Relaxed structures: Pd3Ni7

Films of Pd3Ni7 with (100) faces were cut to different thicknesses. Each has the bulk's composition, and bare surfaces. Indices refer to the conventional cell of the ordered crystal (C2/m). On the cubic axes of the simpler crystal in which Ni and Pd aren't told apart, (100) is of the type {110}. The in-plane lattice was held at the bulk's, and all atoms relaxed.

The (100) surface of Pd3Ni7 (C2/m), 6.4 Å film, spin-polarized, relaxed in PBEsol:
10
Lattice="3.6195 0 0 0 5.0999 0 0 0 18.0926" pbc="T T F"
Pd 1.81 1.331 6.542
Ni 1.81 3.881 6.639
Ni 0 0.059 7.759
Ni 0 2.604 7.759
Ni 1.81 1.331 9.046
Pd 1.81 3.881 9.046
Ni 0 0.059 10.334
Ni 0 2.604 10.334
Ni 1.81 3.881 11.453
Pd 1.81 1.331 11.551

The (100) surface of Pd3Ni7 (C2/m), 6.4 Å film, spin-polarized, relaxed in r2SCAN:
10
Lattice="3.6379 0 0 0 5.1419 0 0 0 18.0926" pbc="T T F"
Pd 1.819 1.342 6.519
Ni 1.819 3.913 6.6
Ni 0 0.055 7.74
Ni 0 2.629 7.74
Ni 1.819 1.342 9.046
Pd 1.819 3.913 9.046
Ni 0 0.055 10.353
Ni 0 2.629 10.353
Ni 1.819 3.913 11.493
Pd 1.819 1.342 11.574

The (100) surface of Pd3Ni7 (C2/m), 12.7 Å film, spin-polarized, relaxed in PBEsol:
20
Lattice="3.6195 0 0 0 5.0999 0 0 0 24.4595" pbc="T T F"
Pd 1.81 1.335 6.514
Ni 1.81 3.886 6.658
Ni 0 0.063 7.766
Ni 0 2.608 7.763
Ni 1.81 1.334 9.014
Pd 1.81 3.885 9.082
Ni 0 0.055 10.317
Ni 0 2.606 10.301
Pd 1.81 1.32 11.533
Ni 1.81 3.917 11.602
Ni 0 0.077 12.857
Pd 0 2.674 12.927
Ni 1.81 3.939 14.143
Ni 1.81 1.388 14.159
Pd 0 0.108 15.378
Ni 0 2.659 15.446
Ni 1.81 1.386 16.696
Ni 1.81 3.931 16.693
Ni 0 0.108 17.801
Pd 0 2.659 17.945

The (100) surface of Pd3Ni7 (C2/m), 19.1 Å film, spin-polarized, relaxed in PBEsol:
30
Lattice="3.6195 0 0 0 5.0999 0 0 0 30.8264" pbc="T T F"
Pd 1.81 1.335 6.514
Ni 1.81 3.886 6.66
Ni 0 0.066 7.774
Ni 0 2.609 7.762
Ni 1.81 1.335 9.011
Pd 1.81 3.886 9.081
Ni 0 0.052 10.323
Ni 0 2.601 10.292
Pd 1.81 1.32 11.535
Ni 1.81 3.92 11.604
Ni 0 0.082 12.867
Pd 0 2.68 12.907
Ni 1.81 3.945 14.149
Ni 1.81 1.391 14.166
Pd 0 0.113 15.413
Ni 0 2.663 15.413
Ni 1.81 1.38 16.677
Ni 1.81 3.934 16.66
Pd 0 2.645 17.919
Ni 0 0.143 17.959
Ni 1.81 1.405 19.223
Pd 1.81 4.005 19.292
Ni 0 0.173 20.503
Ni 0 2.724 20.535
Pd 1.81 1.439 21.746
Ni 1.81 3.99 21.816
Ni 0 0.159 23.053
Ni 0 2.716 23.064
Ni 1.81 1.439 24.166
Pd 1.81 3.99 24.313

The (100) surface of Pd3Ni7 (C2/m), 19.1 Å film, spin-polarized, relaxed in r2SCAN:
30
Lattice="3.6379 0 0 0 5.1419 0 0 0 30.8264" pbc="T T F"
Pd 1.819 1.344 6.455
Ni 1.819 3.918 6.577
Ni 0 0.069 7.72
Ni 0 2.631 7.701
Ni 1.819 1.347 8.963
Pd 1.819 3.919 9.01
Ni 0 2.619 10.247
Ni 0 0.04 10.296
Pd 1.819 1.326 11.498
Ni 1.819 3.949 11.568
Ni 0 0.076 12.842
Pd 0 2.699 12.895
Ni 1.819 3.977 14.134
Ni 1.819 1.406 14.163
Pd 0 0.113 15.413
Ni 0 2.684 15.413
Ni 1.819 1.392 16.692
Ni 1.819 3.963 16.663
Pd 0 2.67 17.931
Ni 0 0.151 17.984
Ni 1.819 1.42 19.259
Pd 1.819 4.043 19.329
Ni 0 0.187 20.531
Ni 0 2.75 20.579
Pd 1.819 1.45 21.817
Ni 1.819 4.022 21.863
Ni 0 0.158 23.107
Ni 0 2.738 23.125
Ni 1.819 1.451 24.25
Pd 1.819 4.025 24.372
